Relaxed structures: IrAl3

The amount of Sb in IrAl3 was varied, by putting it in place of one Ir atom in cells of 72, 32 and 16 atoms. In each cell the atoms and the lattice relaxed.

Sb substituting for Ir in IrAl3 (P63/mmc), 5.56% Sb, relaxed in PBEsol:
{"group": "R3m", "cell": {"a": 12.826, "c": 23.481}, "sites": [["Al", "3a", 0, 0, 0.0748], ["Al", "3a", 0, 0, 0.1952], ["Al", "3a", 0, 0, 0.4181], ["Al", "3a", 0, 0, 0.5283], ["Al", "3a", 0, 0, 0.7392], ["Al", "3a", 0, 0, 0.8434], ["Al", "9b", 0.1081, 0.2163, 0.129], ["Al", "9b", 0.1094, 0.5547, 0.4673], ["Al", "9b", 0.1096, 0.5548, 0.1472], ["Al", "9b", 0.1099, 0.2198, 0.6362], ["Al", "9b", 0.1103, 0.5552, 0.97], ["Al", "9b", 0.1107, 0.2215, 0.9959], ["Al", "9b", 0.2125, 0.1062, 0.3634], ["Al", "9b", 0.2127, 0.4254, 0.703], ["Al", "9b", 0.214, 0.428, 0.5783], ["Al", "9b", 0.2183, 0.4365, 0.9189], ["Al", "9b", 0.2204, 0.1102, 0.58], ["Al", "9b", 0.2209, 0.4419, 0.3596], ["Al", "18c", 0.0002, 0.3251, 0.1958], ["Al", "18c", 0.0056, 0.3451, 0.0826], ["Ir", "3a", 0, 0, 0.3078], ["Ir", "3a", 0, 0, 0.6349], ["Ir", "9b", 0.2201, 0.4403, 0.8122], ["Ir", "9b", 0.2212, 0.1106, 0.8012], ["Ir", "9b", 0.2213, 0.4426, 0.1384], ["Ir", "18c", 0.0017, 0.3341, 0.6395], ["Sb", "3a", 0, 0, 0.9489]]}

Sb substituting for Ir in IrAl3 (P63/mmc), 5.56% Sb, relaxed in r2SCAN:
{"group": "R3m", "cell": {"a": 12.833, "c": 23.506}, "sites": [["Al", "3a", 0, 0, 0.0734], ["Al", "3a", 0, 0, 0.1935], ["Al", "3a", 0, 0, 0.4174], ["Al", "3a", 0, 0, 0.5276], ["Al", "3a", 0, 0, 0.7392], ["Al", "3a", 0, 0, 0.843], ["Al", "9b", 0.1079, 0.2157, 0.1262], ["Al", "9b", 0.1096, 0.5548, 0.1431], ["Al", "9b", 0.1098, 0.2196, 0.6393], ["Al", "9b", 0.11, 0.555, 0.4695], ["Al", "9b", 0.1109, 0.2217, 0.997], ["Al", "9b", 0.1111, 0.5555, 0.9696], ["Al", "9b", 0.2139, 0.107, 0.3634], ["Al", "9b", 0.214, 0.4281, 0.5793], ["Al", "9b", 0.215, 0.4299, 0.7029], ["Al", "9b", 0.2181, 0.4362, 0.9188], ["Al", "9b", 0.2196, 0.4391, 0.3602], ["Al", "9b", 0.2199, 0.11, 0.581], ["Al", "18c", 0.0017, 0.3261, 0.1954], ["Al", "18c", 0.0031, 0.3404, 0.0828], ["Ir", "3a", 0, 0, 0.3078], ["Ir", "3a", 0, 0, 0.6348], ["Ir", "9b", 0.2194, 0.4389, 0.8123], ["Ir", "9b", 0.2218, 0.1109, 0.8017], ["Ir", "9b", 0.2218, 0.1109, 0.4723], ["Ir", "18c", 0.0006, 0.3354, 0.3059], ["Sb", "3a", 0, 0, 0.9481]]}

Sb substituting for Ir in IrAl3 (P63/mmc), 5.56% Sb, relaxed in HSE06:
{"group": "R3m", "cell": {"a": 12.811, "c": 23.494}, "sites": [["Al", "3a", 0, 0, 0.0743], ["Al", "3a", 0, 0, 0.1953], ["Al", "3a", 0, 0, 0.417], ["Al", "3a", 0, 0, 0.5274], ["Al", "3a", 0, 0, 0.7381], ["Al", "3a", 0, 0, 0.8413], ["Al", "9b", 0.1081, 0.2161, 0.1326], ["Al", "9b", 0.1098, 0.2196, 0.6394], ["Al", "9b", 0.1099, 0.2197, 0.992], ["Al", "9b", 0.1102, 0.5551, 0.4694], ["Al", "9b", 0.1106, 0.5553, 0.1424], ["Al", "9b", 0.1109, 0.5555, 0.9699], ["Al", "9b", 0.2139, 0.4279, 0.5788], ["Al", "9b", 0.2146, 0.1073, 0.3633], ["Al", "9b", 0.2156, 0.4312, 0.7031], ["Al", "9b", 0.2184, 0.4367, 0.9187], ["Al", "9b", 0.2193, 0.4387, 0.3603], ["Al", "9b", 0.2196, 0.1098, 0.5806], ["Al", "18c", 0.0001, 0.3264, 0.1958], ["Al", "18c", 0.0033, 0.3405, 0.0831], ["Ir", "3a", 0, 0, 0.308], ["Ir", "3a", 0, 0, 0.6343], ["Ir", "9b", 0.2195, 0.439, 0.812], ["Ir", "9b", 0.2214, 0.4427, 0.1387], ["Ir", "9b", 0.2219, 0.4438, 0.4681], ["Ir", "18c", 0.0022, 0.3336, 0.6396], ["Sb", "3a", 0, 0, 0.9452]]}

Sb substituting for Ir in IrAl3 (P63/mmc), 12.5% Sb, relaxed in PBEsol:
32
Lattice="-0.0167 -0.0096 -7.9454 -4.3113 -7.4472 -0.0184 -8.6051 -0.01 -0.0184" pbc="T T T"
Al -4.307 -4.953 -7.749
Al -10.705 -6.271 -7.476
Al -6.542 -6.244 -7.495
Al -4.336 -2.388 -7.457
Al -8.645 -2.5 -7.449
Al -4.333 -7.389 -6.292
Al -6.43 -3.758 -6.292
Al -2.237 -3.758 -6.277
Al -8.628 -7.448 -6.226
Ir -8.634 -4.981 -6.03
Ir -6.458 -1.237 -6.019
Ir -2.184 -1.239 -6.012
Sb -4.335 -4.969 -4.963
Al -8.629 -2.49 -4.781
Al -6.707 -6.339 -4.651
Al -10.563 -6.338 -4.641
Al -4.323 -2.231 -4.622
Al -8.629 -4.864 -3.397
Al -6.575 -1.304 -3.386
Al -2.08 -1.293 -3.378
Al -4.334 -4.969 -2.477
Al -4.329 -0.008 -2.182
Ir -10.7 -6.269 -2.091
Ir -6.582 -6.267 -2.104
Ir -8.635 -2.494 -2.071
Ir -4.332 -2.385 -2.073
Al -4.337 -7.434 -1.842
Al -6.47 -3.738 -1.842
Al -2.192 -3.732 -1.836
Al -8.628 -5.04 -0.738
Al -6.42 -1.215 -0.725
Al -2.232 -1.205 -0.72

Sb substituting for Ir in IrAl3 (P63/mmc), 12.5% Sb, relaxed in r2SCAN:
32
Lattice="-0.0094 -0.0054 -7.9751 -4.3075 -7.4487 -0.0106 -8.6045 -0.0061 -0.0106" pbc="T T T"
Al -4.314 -4.959 -7.697
Al -10.702 -6.259 -7.5
Al -6.544 -6.246 -7.506
Al -4.326 -2.392 -7.489
Al -8.631 -2.489 -7.447
Al -4.326 -7.372 -6.273
Al -6.409 -3.763 -6.273
Al -2.239 -3.761 -6.268
Al -8.624 -7.447 -6.222
Ir -8.625 -4.979 -6.048
Ir -6.458 -1.235 -6.043
Ir -2.179 -1.234 -6.037
Sb -4.325 -4.965 -4.935
Al -8.624 -2.486 -4.784
Al -10.566 -6.33 -4.657
Al -6.688 -6.33 -4.66
Al -4.32 -2.239 -4.647
Al -8.627 -4.886 -3.398
Al -6.545 -1.285 -3.392
Al -2.1 -1.282 -3.387
Al -4.327 -4.966 -2.439
Al -8.629 -7.451 -2.167
Ir -10.689 -6.266 -2.09
Ir -6.572 -6.262 -2.095
Ir -8.629 -2.488 -2.066
Ir -4.326 -2.378 -2.08
Al -4.328 -7.444 -1.921
Al -6.473 -3.728 -1.921
Al -2.179 -3.726 -1.906
Al -8.623 -5.021 -0.743
Al -6.425 -1.216 -0.737
Al -2.215 -1.211 -0.733

Sb substituting for Ir in IrAl3 (P63/mmc), 12.5% Sb, relaxed in HSE06:
32
Lattice="-0.0481 -0.0278 -7.9683 -4.3773 -7.437 -0.0524 -8.6293 -0.0723 -0.0524" pbc="T T T"
Al -4.351 -4.954 -7.738
Al -10.789 -6.336 -7.551
Al -6.604 -6.255 -7.594
Al -8.737 -2.577 -7.502
Al -4.39 -2.402 -7.499
Al -8.701 -7.466 -6.269
Al -4.421 -7.391 -6.308
Al -6.496 -3.796 -6.308
Al -2.305 -3.773 -6.27
Ir -8.701 -5.008 -6.1
Ir -6.466 -1.266 -6.081
Ir -2.195 -1.258 -6.048
Sb -4.415 -4.991 -4.974
Al -8.683 -2.546 -4.826
Al -10.654 -6.365 -4.69
Al -6.78 -6.357 -4.716
Al -4.347 -2.27 -4.638
Al -8.698 -4.93 -3.453
Al -6.602 -1.345 -3.428
Al -2.126 -1.295 -3.4
Al -4.411 -4.989 -2.494
Ir -6.679 -6.299 -2.166
Al -4.359 -0.05 -2.176
Ir -10.809 -6.331 -2.137
Ir -8.713 -2.563 -2.111
Ir -4.395 -2.422 -2.085
Al -6.546 -3.773 -1.96
Al -2.245 -3.739 -1.94
Al -0.048 -0.009 -1.907
Al -8.701 -5.075 -0.802
Al -6.47 -1.268 -0.765
Al -2.253 -1.225 -0.749

Sb substituting for Ir in IrAl3 (P63/mmc), 25% Sb, relaxed in PBEsol:
16
Lattice="4.2434 0.0451 -0.0202 -2.0826 3.6975 0.0203 -0.078 0.0457 17.1428" pbc="T T T"
Al 2.228 1.205 0.052
Sb 0.139 2.412 1.431
Al -1.902 3.589 3.341
Al 2.254 1.189 4.297
Al 0.038 2.469 5.358
Al 4.121 0.112 6.685
Ir 1.978 1.349 6.905
Al -0.102 2.55 8.099
Al 2.027 1.32 9.375
Al 4.15 0.095 10.677
Ir -0.05 2.52 10.724
Al 2.044 1.31 12.017
Al -0.078 2.536 13.235
Al 4.14 0.101 14.577
Ir 2.009 1.331 14.587
Al -0.052 2.521 15.834
